Relaxed structures: CaCu2Al

The outermost plane of Al on both faces of a (11-20) film of CaCu2Al was replaced by Si, Ga or Sn. The film has 20 atoms in its cell. They relaxed, at the in-plane lattice that an earlier step gave it.

A (11-20) film of CaCu2Al, about 10 Å thick, relaxed in PBEsol:
20
Lattice="7.0294 0 0 -2.087 5.2617 0 0 0 21.3358" pbc="T T F"
Al 0.315 4.634 6.47
Cu -0.919 2.494 6.61
Ca 2.577 2.616 6.581
Cu 4.596 0.562 6.664
Ca 0.001 0.072 8.501
Cu 3.239 0.226 8.629
Cu 0.117 3.269 8.602
Al 4.851 2.118 8.671
Cu 4.569 0.584 10.668
Cu -0.731 2.312 10.668
Ca 2.402 2.614 10.668
Al 0.187 4.646 10.668
Cu 3.239 0.226 12.707
Al 4.851 2.118 12.665
Cu 0.117 3.269 12.734
Ca 0.001 0.072 12.835
Cu 4.596 0.562 14.672
Cu -0.919 2.494 14.726
Ca 2.577 2.616 14.755
Al 0.315 4.634 14.866

A (11-20) film of CaCu2Al, about 10 Å thick, with Si for the outermost Al, relaxed in PBEsol:
20
Lattice="7.0294 0 0 -2.087 5.2617 0 0 0 21.3958" pbc="T T F"
Ca 2.499 2.504 6.568
Cu -1.013 2.642 6.635
Si 0.42 4.581 6.632
Cu 4.58 0.568 6.681
Ca 0.044 0.08 8.383
Cu 0.133 3.258 8.642
Cu 3.252 0.222 8.677
Al 4.86 2.117 8.704
Cu 4.532 0.622 10.698
Cu -0.659 2.261 10.698
Ca 2.424 2.653 10.698
Al 0.133 4.652 10.698
Cu 3.252 0.222 12.719
Al 4.86 2.117 12.692
Cu 0.133 3.258 12.754
Ca 0.044 0.08 13.012
Cu 4.58 0.568 14.715
Ca 2.499 2.504 14.828
Cu -1.013 2.642 14.761
Si 0.42 4.581 14.763

A (11-20) film of CaCu2Al, about 10 Å thick, with Ga for the outermost Al, relaxed in PBEsol:
20
Lattice="7.0294 0 0 -2.087 5.2617 0 0 0 21.3958" pbc="T T F"
Ga 0.353 4.646 6.526
Ca 2.532 2.596 6.632
Cu 4.592 0.603 6.702
Cu -0.994 2.596 6.651
Ca 0.018 0.061 8.444
Cu 0.13 3.243 8.644
Cu 3.262 0.203 8.686
Al 4.858 2.112 8.724
Cu 4.589 0.558 10.698
Cu -0.665 2.23 10.698
Ca 2.401 2.602 10.698
Al 0.152 4.624 10.698
Cu 3.262 0.203 12.71
Al 4.858 2.112 12.672
Cu 0.13 3.243 12.751
Ca 0.018 0.061 12.952
Cu 4.592 0.603 14.694
Cu -0.994 2.596 14.745
Ca 2.532 2.596 14.763
Ga 0.353 4.646 14.87

A (11-20) film of CaCu2Al, about 10 Å thick, with Sn for the outermost Al, relaxed in PBEsol:
20
Lattice="7.0294 0 0 -2.087 5.2617 0 0 0 21.3958" pbc="T T F"
Sn 0.182 4.745 6.233
Cu -0.901 2.441 6.63
Ca 2.5 2.655 6.638
Cu 4.626 0.587 6.658
Ca 0.019 0.067 8.533
Cu 3.337 0.131 8.628
Cu 0.093 3.278 8.623
Al 4.861 2.093 8.705
Cu 4.571 0.575 10.698
Cu -0.691 2.317 10.698
Ca 2.436 2.612 10.698
Al 0.231 4.642 10.698
Al 4.861 2.093 12.69
Cu 3.337 0.131 12.768
Cu 0.093 3.278 12.773
Ca 0.019 0.067 12.863
Cu 4.626 0.587 14.738
Cu -0.901 2.441 14.765
Ca 2.5 2.655 14.758
Sn 0.182 4.745 15.163
